Tetragonal MoWCr2N2 from first principles

MoWCr2N2 was derived from NbWCr2N2 (P4mm; itself made from NbCrN by substitution) by replacing Nb by Mo.

We optimised the atoms and lattice with plane-wave PBE in VASP, keeping the symmetry. We then ran r2SCAN (VASP) on the result. For comparison we relaxed it with the machine-learned potential PET-OMat-S.

Computing times, on virtual CPUs of a shared server
Method | k-points | One run
PBE (VASP) | 13×13×5 | 2.1 min on 1 CPU
r2SCAN (VASP) | 13×13×5 | 4.2 min on 2 CPUs
PET-OMat-S | n/a | 1.3 s on 1 CPU
One run is the wall time to compute the 6-atom cell from scratch, at fixed geometry with those k-points, plus any analysis of its bands, orbitals and charges, which differs between methods.

A machine-learned potential finds that this structure, once disturbed, distorts and gains at least 7 meV per atom. The density of states is a broadened average over interpolated bands, and can be 20% or more from the value at the Fermi level itself. The properties listed below are for a state with no moment on Cr.

The crystal is tetragonal, P4mm (No. 99), with a = 2.971 Å, c = 7.312 Å. Its sites are N 1a (0, 0, 0.131), 1b (1/2, 1/2, 0.870); Cr 1a (0, 0, 0.405), 1b (1/2, 1/2, 0.594); Mo 1b (1/2, 1/2, 0.180); W 1a (0, 0, 0.821).

Formation energy (eV/atom): PBE gives −0.212, PET-OMat-S gives −0.243
Volume per atom (Å³): PBE gives 10.76, PET-OMat-S gives 10.68
Bulk modulus (GPa): PET-OMat-S gives 309
Density of states at E_F (states/eV per atom): PBE gives 0.53, r2SCAN gives 0.44

It has no band gap in PBE, and the states at the Fermi level are mainly Cr d and Mo d.

At 0 K, PET-OMat-S finds it unstable, with imaginary vibration in a supercell of 24 atoms (down to 130i cm⁻¹).